Relaxed structures: Nb3Sn

Superlattices of Nb3Sn and Nb3In were built with (001) interfaces. Each has n planes of Sn and then n of In, and n was varied. Each stands free: its atoms and lattice relaxed, so the two kinds of layer share one in-plane lattice. The two pure crystals are given unstrained, in the same structure.

Nb6InSn (Pm-3), 1 + 1 superlattice, relaxed in r2SCAN (VASP):
{"group": "Pm-3", "cell": {"a": 5.303}, "sites": [["In", "1a", 0, 0, 0], ["Nb", "6f", 0, 0.5, 0.2523], ["Sn", "1b", 0.5, 0.5, 0.5]]}

Nb6InSn (Pm-3), 1 + 1 superlattice, relaxed in PBEsol (Quantum ESPRESSO):
{"group": "Pm-3", "cell": {"a": 5.256}, "sites": [["In", "1a", 0, 0, 0], ["Nb", "6f", 0, 0.5, 0.2529], ["Sn", "1b", 0.5, 0.5, 0.5]]}

Nb6InSn (P-4m2), 2 + 2 superlattice, relaxed in PBEsol (Quantum ESPRESSO):
{"group": "P-4m2", "cell": {"a": 5.264, "c": 10.48}, "sites": [["In", "2g", 0, 0.5, 0.1255], ["Nb", "1b", 0.5, 0.5, 0], ["Nb", "1c", 0.5, 0.5, 0.5], ["Nb", "2f", 0.5, 0.5, 0.2488], ["Nb", "4j", 0, 0.2471, 0.3755], ["Nb", "4j", 0, 0.2485, 0.8747], ["Sn", "2g", 0, 0.5, 0.6248]]}
